Monoclinic Al3GaTeSeS2 from first principles

This crystal was built from In3GaSe2S2 (Pm; itself made from InS by substitution) by making a 1 + 1 superlattice of Se and Te (001) planes (on the ordered crystal's own axes), then replacing In by Al.

VASP relaxed the cell in PBEsol, with PBE PAW potentials (Al, S, Ga_d, Se, Te), a 450 eV cutoff, Gaussian smearing of 0.02 eV. That geometry also served for the hybrid HSE06 (VASP). A copy was also relaxed with r2SCAN (VASP).

Computing times, on virtual CPUs of a shared Intel Xeon server
Method | k-points | One run
PBEsol (VASP) | 6×5×2 | not given
r2SCAN (VASP) | 6×5×2 | not given
TASK (GPAW) | 6×5×2 | 99 s on 2 CPUs
DD-RSH-CAM (VASP) | 4×3×1 | not given
HSE06 (VASP) | 5×4×2 | not given
One run is the wall time to compute the 8-atom cell from scratch, at fixed geometry with those k-points, plus any analysis of its bands, orbitals and charges, which differs between methods. One run of DD-RSH-CAM (VASP) leaves out the run for its permittivity. Semilocal runs correct the energies, forces and stresses of HSE06 (VASP) for a coarse k-mesh, and a single run's time leaves them out.

An atom moved by 1.0 Å as the cell relaxed, so its bonds may not be those that it was built with. The cell's proportions changed by 45% as it relaxed. Spin-orbit coupling is left out of the properties listed below, though the crystal holds Te. The formation energy's elemental references include the S8 molecule. The HSE06 k-mesh is coarse, which can put its gap about 0.05 eV off.

data_Al3GaTeSeS2
_symmetry_space_group_name_H-M 'Pm'
_symmetry_Int_Tables_number 6
_cell_length_a 5.798
_cell_length_b 3.793
_cell_length_c 9.376
_cell_angle_alpha 90
_cell_angle_beta 90.67
_cell_angle_gamma 90
loop_
_atom_site_label
_atom_site_fract_x
_atom_site_fract_y
_atom_site_fract_z
S1 0.6919 0.5 0.1779
S2 0.8243 0 0.6568
Ga1 0.0312 0 0.8729
Te1 0.3398 0.5 0.855
Se1 0.1808 0 0.3239
Al1 0.595 0.5 0.6223
Al2 0.4349 0.5 0.3649
Al3 0.902 0 0.1263

Band gap (eV): PBEsol gives 1.34, HSE06 gives 2.17, r2SCAN gives 1.61
Formation energy (eV/atom): PBEsol gives −0.563, r2SCAN gives −0.725
Volume per atom (Å³): PBEsol gives 25.77, r2SCAN gives 26.22
Bulk modulus (GPa): PBEsol gives 36, r2SCAN gives 40

In PBEsol the gap is indirect. The machine-learned potential PET-OMAD-S+D3(BJ) has no result, as it relaxes the crystal to another structure.

At 0 K, PBEsol finds no imaginary vibration at the zone centre.